Relaxed structures: LaSc2In3

Films of LaSc2In3 were cut with (110) or (101) faces. Each has the bulk's composition, and bare surfaces. Indices refer to the conventional cell of the ordered crystal (P4/mmm). The in-plane lattice was held at the bulk's, and all atoms relaxed.

LaSc2In3 (P4/mmm), relaxed in PBEsol:
{"group": "P4/mmm", "cell": {"a": 3.603, "c": 11.137}, "sites": [["In", "1d", 0.5, 0.5, 0.5], ["In", "2h", 0.5, 0.5, 0.1977], ["La", "1a", 0, 0, 0], ["Sc", "2g", 0, 0, 0.3484]]}

LaSc2In3 (P4/mmm), relaxed in r2SCAN+SOC:
{"group": "P4/mmm", "cell": {"a": 3.655, "c": 11.229}, "sites": [["In", "1d", 0.5, 0.5, 0.5], ["In", "2h", 0.5, 0.5, 0.199], ["La", "1a", 0, 0, 0], ["Sc", "2g", 0, 0, 0.349]]}

The (110) surface of LaSc2In3 (P4/mmm), 10.2 Å film, relaxed in r2SCAN:
24
Lattice="11.2379 0 0 0 5.1689 0 0 0 20.6206" pbc="T T F"
La 0 2.584 6.222
In 5.619 0 6.301
Sc 4.003 2.584 6.374
Sc 7.235 2.584 6.374
In 2.248 0 6.55
In 8.99 0 6.55
In 2.216 2.584 8.85
In 5.619 2.584 8.911
In 9.022 2.584 8.85
Sc 3.923 0 9.137
Sc 7.315 0 9.137
La 0 0 9.172
La 0 2.584 11.449
Sc 3.923 2.584 11.483
Sc 7.315 2.584 11.483
In 5.619 0 11.71
In 2.216 0 11.77
In 9.022 0 11.77
In 2.248 2.584 14.071
In 8.99 2.584 14.071
Sc 4.003 0 14.247
Sc 7.235 0 14.247
In 5.619 2.584 14.32
La 0 0 14.399

The (110) surface of LaSc2In3 (P4/mmm), 10.2 Å film, relaxed in PBEsol:
24
Lattice="11.1373 0 0 0 5.0951 0 0 0 20.6206" pbc="T T F"
La 0 2.548 6.303
In 5.569 0 6.424
Sc 3.948 2.548 6.391
Sc 7.19 2.548 6.391
In 2.217 0 6.617
In 8.921 0 6.617
In 2.186 2.548 8.854
In 5.569 2.548 8.902
In 8.951 2.548 8.854
La 0 0 9.203
Sc 3.879 0 9.179
Sc 7.258 0 9.179
La 0 2.548 11.418
Sc 3.879 2.548 11.441
Sc 7.258 2.548 11.441
In 5.569 0 11.719
In 2.186 0 11.767
In 8.951 0 11.767
In 2.217 2.548 14.004
In 8.921 2.548 14.004
Sc 3.948 0 14.229
Sc 7.19 0 14.229
In 5.569 2.548 14.197
La 0 0 14.318

The (110) surface of LaSc2In3 (P4/mmm), 10.2 Å film, relaxed in r2SCAN+SOC:
24
Lattice="11.2302 0 0 0 5.1684 0 0 0 20.6206" pbc="T T F"
La 0 2.584 6.226
In 5.615 0 6.296
Sc 4.001 2.584 6.376
Sc 7.229 2.584 6.376
In 2.247 0 6.549
In 8.983 0 6.549
In 2.215 2.584 8.851
In 5.615 2.584 8.913
In 9.015 2.584 8.851
Sc 3.921 0 9.136
Sc 7.31 0 9.136
La 0 0 9.173
La 0 2.584 11.448
Sc 3.921 2.584 11.485
Sc 7.31 2.584 11.485
In 5.615 0 11.708
In 2.215 0 11.769
In 9.015 0 11.769
In 2.247 2.584 14.072
In 8.983 2.584 14.072
Sc 4.001 0 14.245
Sc 7.229 0 14.245
In 5.615 2.584 14.325
La 0 0 14.394

The (101) surface of LaSc2In3 (P4/mmm), 10.3 Å film, relaxed in r2SCAN:
18
Lattice="11.8172 0 0 0 3.6549 0 0 0 22.2242" pbc="T T F"
In 1.54 1.827 6.732
Sc 6.8 0 6.769
In 4.603 1.827 7.328
La 10.777 0 7.516
In 8.117 1.827 8.669
Sc 2.715 0 8.858
Sc 5.866 0 9.886
In 0.486 1.827 9.986
La 9.608 0 11.112
In 3.7 1.827 11.112
In 6.914 1.827 12.238
Sc 1.534 0 12.338
Sc 4.684 0 13.366
In 11.099 1.827 13.555
La 8.44 0 14.708
In 2.797 1.827 14.896
Sc 0.6 0 15.455
In 5.86 1.827 15.492

The (101) surface of LaSc2In3 (P4/mmm), 10.3 Å film, relaxed in PBEsol:
18
Lattice="11.7055 0 0 0 3.6028 0 0 0 22.2242" pbc="T T F"
Sc 6.759 0 6.812
In 1.512 1.801 6.772
In 4.556 1.801 7.376
La 10.649 0 7.596
In 8.032 1.801 8.732
Sc 2.671 0 8.886
Sc 5.797 0 9.891
In 0.465 1.801 10.023
La 9.518 0 11.112
In 3.665 1.801 11.112
In 6.864 1.801 12.201
Sc 1.533 0 12.333
Sc 4.659 0 13.338
In 11.003 1.801 13.492
La 8.386 0 14.629
In 2.774 1.801 14.848
Sc 0.57 0 15.412
In 5.818 1.801 15.453

The (101) surface of LaSc2In3 (P4/mmm), 10.3 Å film, relaxed in r2SCAN+SOC:
18
Lattice="11.8098 0 0 0 3.6546 0 0 0 22.2242" pbc="T T F"
In 1.542 1.827 6.733
Sc 6.796 0 6.771
In 4.601 1.827 7.33
La 10.771 0 7.513
In 8.114 1.827 8.668
Sc 2.714 0 8.859
Sc 5.864 0 9.887
In 0.485 1.827 9.985
La 9.602 0 11.112
In 3.698 1.827 11.112
In 6.91 1.827 12.239
Sc 1.531 0 12.337
Sc 4.681 0 13.365
In 11.09 1.827 13.556
La 8.434 0 14.711
In 2.794 1.827 14.894
Sc 0.599 0 15.453
In 5.853 1.827 15.491
